Ba3Au2Zn2P4 (P-3m1)

The starting structure is a calculated one from the Open Quantum Materials Database.

How was it computed?
The geometry is from r2SCAN (VASP, 520 eV cutoff) under symmetry constraints. Single-point runs followed with the hybrid HSE06 (VASP). Values from PBEsol (GPAW) and the machine-learned potential MACE-MPA-0 follow a separate relaxation.

Computing times, on virtual CPUs of a shared Intel Xeon server
Method | k-points | One run
r2SCAN (VASP) | 8×8×2 | not given
r2SCAN (GPAW) | 8×8×2 | 13 min on 8 CPUs
PBEsol (GPAW) | 8×8×2 | 3.1 min on 2 CPUs
HSE06 (VASP) | 8×8×2 | not given
MACE-MPA-0 | n/a | under 1 s on 1 CPU
One run is the wall time to compute the 11-atom cell from scratch, at fixed geometry with those k-points, plus any analysis of its bands, orbitals and charges, which differs between methods. HSE06 (VASP) takes its exact exchange from every second k-point along each axis.

The formation energy's elemental references include orthorhombic P. HSE06 tends to make a metal's bands too wide and its moments too large, so a GGA is often nearer to measurement. The density of states is a broadened average over interpolated bands, and can be 20% or more from the value at the Fermi level itself.

Where are the atoms?
The crystal is trigonal, P-3m1 (No. 164), with a = 4.320 Å, c = 16.552 Å. Its sites are P 2d (1/3, 2/3, 0.4062), 2d (2/3, 1/3, 0.1400); Zn 2d (2/3, 1/3, 0.4453); Ba 1a (0, 0, 0), 2c (0, 0, 0.2811); Au 2d (1/3, 2/3, 0.1408).

What does the calculation predict?
Formation energy (eV/atom): r2SCAN gives −0.911, PBEsol gives −0.784, MACE-MPA-0 gives −0.766
Volume per atom (Å³): r2SCAN gives 24.31, PBEsol gives 23.71, MACE-MPA-0 gives 24.63
Bulk modulus (GPa): MACE-MPA-0 gives 60
Density of states within 0.4 eV of E_F (states/eV per atom): r2SCAN gives 0.15, HSE06 gives 0.09, PBEsol gives 0.20

It has no band gap in r2SCAN. It has none in HSE06 either.

What is known of its stability?
At 0 K, MACE-MPA-0 finds no imaginary vibration in a supercell of 44 atoms.